K3Bi2Br9 (P-3m1)

K3Bi2Br9 was derived from Cs3Bi2Br9 (P-3m1) by replacing Cs by K.

Structure relaxed by PBEsol in our DFT code. Also run on that structure: the hybrid HSEsol (VASP). Relaxed separately: the machine-learned potential PET-MAD-S 1.6.

Computing times, on virtual CPUs of a shared Intel Xeon (Granite Rapids) server
Method | k-points | One run
PBEsol (our DFT code) | 4×4×3 | 82 s on 1 CPU
HSEsol (VASP) | 2×2×2 | not given
PET-MAD-S 1.6 | n/a | under 1 s on 1 CPU
One run is the wall time to compute the 14-atom cell from scratch, at fixed geometry with those k-points, plus any analysis of its bands, orbitals and charges, which differs between methods.

A machine-learned potential finds that this structure, once disturbed, distorts and gains at least 36 meV per atom. Spin-orbit coupling is left out of the properties listed below, though the crystal holds Bi. The formation energy's elemental references include the Br2 molecule. In PBEsol, the valence edge lies off the points of symmetry and was only roughly located, which at times puts the hole mass 10% or more off.

The crystal is trigonal (P-3m1). Its primitive cell in POSCAR format:
K3Bi2Br9
1.0
6.7263 0 -3.8834
-6.7263 0 -3.8834
0 9.8649 0
Br K Bi
9 3 2
Direct
0.1639 0.3278 0.6565
0.6722 0.8361 0.6565
0.1639 0.8361 0.6565
0.8361 0.6722 0.3435
0.8361 0.1639 0.3435
0.5 0.5 0
0.5 0 0
0 0.5 0
0.3278 0.1639 0.3435
0.3333 0.6667 0.3813
0.6667 0.3333 0.6187
0 0 0
0.3333 0.6667 0.8103
0.6667 0.3333 0.1897

Property | Method and value
Band gap (eV) | PBEsol gives 2.38, HSEsol gives 3.08
Formation energy (eV/atom) | PBEsol gives −1.284, PET-MAD-S 1.6 gives −1.436
Volume per atom (Å³) | PBEsol gives 36.81, PET-MAD-S 1.6 gives 37.65
Harmonic-mean electron mass (m_e) | PBEsol gives 0.337
Harmonic-mean hole mass (m_e) | PBEsol gives 1.07
Long-wavelength refractive index | PBEsol gives 2.03

In PBEsol the gap is nearly direct; the valence edge is mainly Br p; the conduction edge is mainly Bi p and Br p.

At 0 K, PBEsol finds it unstable, with imaginary vibration at the zone centre (down to 40i cm⁻¹).